Computed properties of AgSnBi (R-3m)

The starting structure is a calculated one from the Alexandria database (agm001023042).

Method
Structure relaxed by r2SCAN in our DFT code. Relaxed separately: PBEsol (our DFT code) and the machine-learned potential MACE-MPA-0.

Computing times, on virtual CPUs of a shared AMD EPYC server
Method | k-points | One run
r2SCAN (our DFT code) | 10×10×10 | 67 s on 2 CPUs
r2SCAN (VASP) | 10×10×10 | not given
PBEsol (our DFT code) | 10×10×10 | 75 s on 1 CPU
r2SCAN+SOC (our DFT code) | 10×10×10 | 72 s on 4 CPUs
HSE06 (our DFT code) | 10×10×10 | 72 s on 16 CPUs
MACE-MPA-0 | n/a | under 1 s on 1 CPU
One run is the wall time to compute the 6-atom cell from scratch, at fixed geometry with those k-points, plus any analysis of its bands, orbitals and charges, which differs between methods.

The density of states is a broadened average over interpolated bands, and can be 20% or more from the value at the Fermi level itself.

Structure
The crystal is trigonal (R-3m). Its primitive cell in POSCAR format:
AgSnBi
1.0
2.255 3.9057 0
2.255 -3.9057 0
0 2.6038 -10.0237
Ag Sn Bi
2 2 2
Direct
0.1881 0.8119 0.4357
0.8119 0.1881 0.5643
0.0959 0.9041 0.7123
0.9041 0.0959 0.2877
0.288 0.712 0.1361
0.712 0.288 0.8639

Properties
Property | Method and value
Formation energy (eV/atom) | r2SCAN gives 0.084, PBEsol gives 0.061, MACE-MPA-0 gives 0.044
Volume per atom (Å³) | r2SCAN gives 29.43, PBEsol gives 28.00, MACE-MPA-0 gives 30.16
Bulk modulus (GPa) | PBEsol gives 44, MACE-MPA-0 gives 28
Density of states at E_F (states/eV per atom) | r2SCAN gives 0.27, PBEsol gives 0.31
Shear modulus (GPa) | PBEsol gives 15, MACE-MPA-0 gives 8
Debye temperature from elasticity (K) | PBEsol gives 144, MACE-MPA-0 gives 105
Highest phonon at Γ (cm⁻¹) | PBEsol gives 160, MACE-MPA-0 gives 140

It has no band gap in r2SCAN. It has none in HSE06 either.

Stability
At 0 K, PBEsol finds no imaginary vibration at the zone centre. In r2SCAN it is unstable against its elements.